Relaxed structures: LaSO

Biaxial strain was applied to LaSO in the (001) plane. Positive strain is tensile. The atoms and the rest of the lattice relaxed, so that the only stress is the imposed one.

LaSO (Cmce), -0.75% biaxial strain in the (001) plane, relaxed in r2SCAN (VASP):
{"group": "Cmce", "cell": {"a": 13.155, "b": 5.9, "c": 5.972}, "sites": [["La", "8d", 0.161, 0, 0.5], ["O", "8e", 0.25, 0.2444, 0.75], ["S", "8f", 0, 0.1247, 0.1243]]}

LaSO (Cmce), -0.75% biaxial strain in the (001) plane, relaxed in PBEsol (Quantum ESPRESSO):
{"group": "Cmce", "cell": {"a": 13.064, "b": 5.83, "c": 5.903}, "sites": [["La", "8d", 0.1602, 0, 0.5], ["O", "8e", 0.25, 0.2455, 0.75], ["S", "8f", 0, 0.127, 0.1268]]}

LaSO (Cmce), -1.5% biaxial strain in the (001) plane, relaxed in r2SCAN (VASP):
{"group": "Cmce", "cell": {"a": 13.056, "b": 5.855, "c": 6.005}, "sites": [["La", "8d", 0.1608, 0, 0.5], ["O", "8e", 0.25, 0.2444, 0.75], ["S", "8f", 0, 0.1248, 0.124]]}

LaSO (Cmce), -1.5% biaxial strain in the (001) plane, relaxed in PBEsol (Quantum ESPRESSO):
{"group": "Cmce", "cell": {"a": 12.965, "b": 5.786, "c": 5.938}, "sites": [["La", "8d", 0.16, 0, 0.5], ["O", "8e", 0.25, 0.2456, 0.75], ["S", "8f", 0, 0.1271, 0.1265]]}

LaSO (Cmce), -2.25% biaxial strain in the (001) plane, relaxed in r2SCAN (VASP):
{"group": "Cmce", "cell": {"a": 12.956, "b": 5.811, "c": 6.039}, "sites": [["La", "8d", 0.1606, 0, 0.5], ["O", "8e", 0.25, 0.2445, 0.25], ["S", "8f", 0, 0.1249, 0.8763]]}

LaSO (Cmce), -2.25% biaxial strain in the (001) plane, relaxed in PBEsol (Quantum ESPRESSO):
{"group": "Cmce", "cell": {"a": 12.866, "b": 5.741, "c": 5.974}, "sites": [["La", "8d", 0.1599, 0, 0.5], ["O", "8e", 0.25, 0.2456, 0.25], ["S", "8f", 0, 0.127, 0.8736]]}

LaSO (Cmce), -2.25% biaxial strain in the (001) plane, other dimensions held, relaxed in r2SCAN (VASP):
{"group": "Cmce", "cell": {"a": 12.956, "b": 5.811, "c": 5.939}, "sites": [["La", "8d", 0.1599, 0, 0.5], ["O", "8e", 0.25, 0.2447, 0.25], ["S", "8f", 0, 0.1252, 0.8751]]}

LaSO (Cmce), -2.25% biaxial strain in the (001) plane, other dimensions held, relaxed in PBEsol (Quantum ESPRESSO):
{"group": "Cmce", "cell": {"a": 12.866, "b": 5.741, "c": 5.869}, "sites": [["La", "8d", 0.1592, 0, 0.5], ["O", "8e", 0.25, 0.2459, 0.25], ["S", "8f", 0, 0.1275, 0.8725]]}
